Monoclinic HfZrTiNi4As3P from first principles

HfZrTiNi4As3P was built from HfZrTiNi4As4 (Pm) by replacing 25% of the As by P in an ordered pattern.

Method
We optimised the atoms and lattice with plane-wave r2SCAN in VASP, keeping the symmetry. We then ran the hybrid HSE06 (VASP) on the result.

Computing times, on virtual CPUs of a shared Intel Xeon server
Method | k-points | One run
r2SCAN (VASP) | 5×9×5 | not given
r2SCAN (GPAW) | 5×9×5 | 11 min on 8 CPUs
HSE06 (VASP) | 6×10×6 | not given
One run is the wall time to compute the 11-atom cell from scratch, at fixed geometry with those k-points, plus any analysis of its bands, orbitals and charges, which differs between methods. HSE06 (VASP) takes its exact exchange from every second k-point along each axis.

The properties listed below are for a state with no moment on Ni. The formation energy's elemental references include orthorhombic P. HSE06 tends to make a metal's bands too wide and its moments too large, so a GGA is often nearer to measurement. The density of states is a broadened average over interpolated bands, and can be 20% or more from the value at the Fermi level itself. A review of the runs doubts the density of states, as the average over energy may be far from the value at the Fermi level itself, and can even change the other way.

Structure
The crystal is monoclinic (Pm). Its primitive cell in JSON:
{"lattice_angstrom": [[6.2669, 0.0, 0.0639], [0.0, 3.7086, 0.0], [0.0704, 0.0, 7.1315]], "species": ["Ti", "Ni", "Ni", "Ni", "Ni", "P", "As", "As", "As", "Zr", "Hf"], "fractional": [[0.4565, 0.5, 0.4834], [0.6207, 0.0, 0.7429], [0.0926, 0.0, 0.3654], [0.8317, 0.5, 0.2569], [0.3256, 0.5, 0.8698], [0.7228, 0.0, 0.4205], [0.2466, 0.0, 0.6775], [0.6901, 0.5, 0.9474], [0.2373, 0.5, 0.1928], [0.9371, 0.5, 0.6217], [0.9963, 0.0, 0.0007]]}

Properties
Property | r2SCAN | HSE06
Formation energy (eV/atom) | −0.873 | n/a
Volume per atom (Å³) | 15.07 | n/a
Density of states within 0.4 eV of E_F (states/eV per atom) | 0.37 | 0.20

It has no band gap in r2SCAN, and the states at the Fermi level are mainly Ni d and Ti d. It has none in HSE06 either.

Stability
At 0 K, the machine-learned potential SevenNet-0 finds no imaginary vibration in a supercell of 44 atoms. Its r2SCAN energy of mixing from HfZrTiNi4As4 and HfZrTiNi4P4 in the Pm structure is +4 meV/atom.